Relaxed structures: RbGeBi

In RbGeBi, every Rb atom was replaced by Na, K or Cs. Each began in the structure of RbGeBi, and the atoms and the lattice relaxed within its symmetry.

RbGeBi (P63mc), relaxed in GAM (VASP):
{"group": "P6_3mc", "cell": {"a": 4.493, "c": 13.837}, "sites": [["Bi", "2b", "1/3", "2/3", 0.2974], ["Ge", "2a", 0, 0, 0.1985], ["Rb", "2b", "1/3", "2/3", 0.0079]]}

RbGeBi (P63mc), relaxed in SCAN (VASP):
{"group": "P6_3mc", "cell": {"a": 4.319, "c": 13.439}, "sites": [["Bi", "2b", "1/3", "2/3", 0.2985], ["Ge", "2a", 0, 0, 0.1984], ["Rb", "2b", "1/3", "2/3", 0.007]]}

NaGeBi (P63mc), relaxed in PBEsol (VASP):
{"group": "P6_3mc", "cell": {"a": 4.14, "c": 11.792}, "sites": [["Bi", "2b", "1/3", "2/3", 0.3058], ["Ge", "2a", 0, 0, 0.1847], ["Na", "2b", "1/3", "2/3", 0.0133]]}

NaGeBi (P63mc), relaxed in GAM (VASP):
{"group": "P6_3mc", "cell": {"a": 4.336, "c": 12.291}, "sites": [["Bi", "2b", "1/3", "2/3", 0.3026], ["Ge", "2a", 0, 0, 0.1859], ["Na", "2b", "1/3", "2/3", 0.0153]]}

KGeBi (P63mc), relaxed in PBEsol (VASP):
{"group": "P6_3mc", "cell": {"a": 4.235, "c": 12.904}, "sites": [["Bi", "2b", "1/3", "2/3", 0.3006], ["Ge", "2a", 0, 0, 0.1938], ["K", "2b", "1/3", "2/3", 0.0094]]}

KGeBi (P63mc), relaxed in GAM (VASP):
{"group": "P6_3mc", "cell": {"a": 4.449, "c": 13.33}, "sites": [["Bi", "2b", "1/3", "2/3", 0.2992], ["Ge", "2a", 0, 0, 0.1951], ["K", "2b", "1/3", "2/3", 0.0096]]}

CsGeBi (P63mc), relaxed in PBEsol (VASP):
{"group": "P6_3mc", "cell": {"a": 4.329, "c": 13.82}, "sites": [["Bi", "2b", "1/3", "2/3", 0.2965], ["Cs", "2b", "1/3", "2/3", 0.0075], ["Ge", "2a", 0, 0, 0.1998]]}

CsGeBi (P63mc), relaxed in GAM (VASP):
{"group": "P6_3mc", "cell": {"a": 4.572, "c": 14.47}, "sites": [["Bi", "2b", "1/3", "2/3", 0.2948], ["Cs", "2b", "1/3", "2/3", 0.0069], ["Ge", "2a", 0, 0, 0.2021]]}

CsGeBi (P63mc), relaxed in SCAN (VASP):
{"group": "P6_3mc", "cell": {"a": 4.372, "c": 14.028}, "sites": [["Bi", "2b", "1/3", "2/3", 0.2959], ["Cs", "2b", "1/3", "2/3", 0.0063], ["Ge", "2a", 0, 0, 0.2016]]}

KGeBi (P63mc), held on the lattice of RbGeBi, relaxed in r2SCAN (VASP):
{"group": "P6_3mc", "cell": {"a": 4.314, "c": 13.53}, "sites": [["Bi", "2b", "1/3", "2/3", 0.2969], ["Ge", "2a", 0, 0, 0.1956], ["K", "2b", "1/3", "2/3", 0.0113]]}

KGeBi (P63mc), held on the lattice of RbGeBi, relaxed in PBEsol (VASP):
{"group": "P6_3mc", "cell": {"a": 4.277, "c": 13.368}, "sites": [["Bi", "2b", "1/3", "2/3", 0.2979], ["Ge", "2a", 0, 0, 0.195], ["K", "2b", "1/3", "2/3", 0.0109]]}

KGeBi (P63mc), held on the lattice of RbGeBi, relaxed in GAM (VASP):
{"group": "P6_3mc", "cell": {"a": 4.493, "c": 13.837}, "sites": [["Bi", "2b", "1/3", "2/3", 0.2965], ["Ge", "2a", 0, 0, 0.1963], ["K", "2b", "1/3", "2/3", 0.0111]]}
